Relaxed structures: Mo3Si

In Mo3Si, one Si atom in 8 was replaced by V or Re. All runs used one cell of 32 atoms, in which the atoms and the lattice relaxed.

V substituting for Si in Mo3Si (Pm-3n), 1 in 8, relaxed in r2SCAN:
{"group": "Im-3", "cell": {"a": 9.791}, "sites": [["Mo", "24g", 0, 0.125, 0.2515], ["Mo", "24g", 0, 0.3745, 0.2478], ["Si", "6b", 0, 0, 0.5], ["Si", "8c", 0.25, 0.25, 0.25], ["V", "2a", 0, 0, 0]]}

V substituting for Si in Mo3Si (Pm-3n), 1 in 8, relaxed in PBEsol:
{"group": "Im-3", "cell": {"a": 9.742}, "sites": [["Mo", "24g", 0, 0.125, 0.2513], ["Mo", "24g", 0, 0.3745, 0.2478], ["Si", "6b", 0, 0, 0.5], ["Si", "8c", 0.25, 0.25, 0.25], ["V", "2a", 0, 0, 0]]}

V substituting for Si in Mo3Si (Pm-3n), 1 in 8, relaxed in r2SCAN+SOC:
{"group": "Im-3", "cell": {"a": 9.792}, "sites": [["Mo", "24g", 0, 0.1251, 0.2515], ["Mo", "24g", 0, 0.3744, 0.2478], ["Si", "6b", 0, 0, 0.5], ["Si", "8c", 0.25, 0.25, 0.25], ["V", "2a", 0, 0, 0]]}

Re substituting for Si in Mo3Si (Pm-3n), 1 in 8, relaxed in r2SCAN:
{"group": "Im-3", "cell": {"a": 9.805}, "sites": [["Mo", "24g", 0, 0.1259, 0.2524], ["Mo", "24g", 0, 0.3746, 0.248], ["Re", "2a", 0, 0, 0], ["Si", "6b", 0, 0, 0.5], ["Si", "8c", 0.25, 0.25, 0.25]]}

Re substituting for Si in Mo3Si (Pm-3n), 1 in 8, relaxed in PBEsol:
{"group": "Im-3", "cell": {"a": 9.756}, "sites": [["Mo", "24g", 0, 0.1261, 0.2521], ["Mo", "24g", 0, 0.3746, 0.2481], ["Re", "2a", 0, 0, 0], ["Si", "6b", 0, 0, 0.5], ["Si", "8c", 0.25, 0.25, 0.25]]}

Re substituting for Si in Mo3Si (Pm-3n), 1 in 8, relaxed in r2SCAN+SOC:
{"group": "Im-3", "cell": {"a": 9.805}, "sites": [["Mo", "24g", 0, 0.126, 0.2524], ["Mo", "24g", 0, 0.3746, 0.2481], ["Re", "2a", 0, 0, 0], ["Si", "6b", 0, 0, 0.5], ["Si", "8c", 0.25, 0.25, 0.25]]}
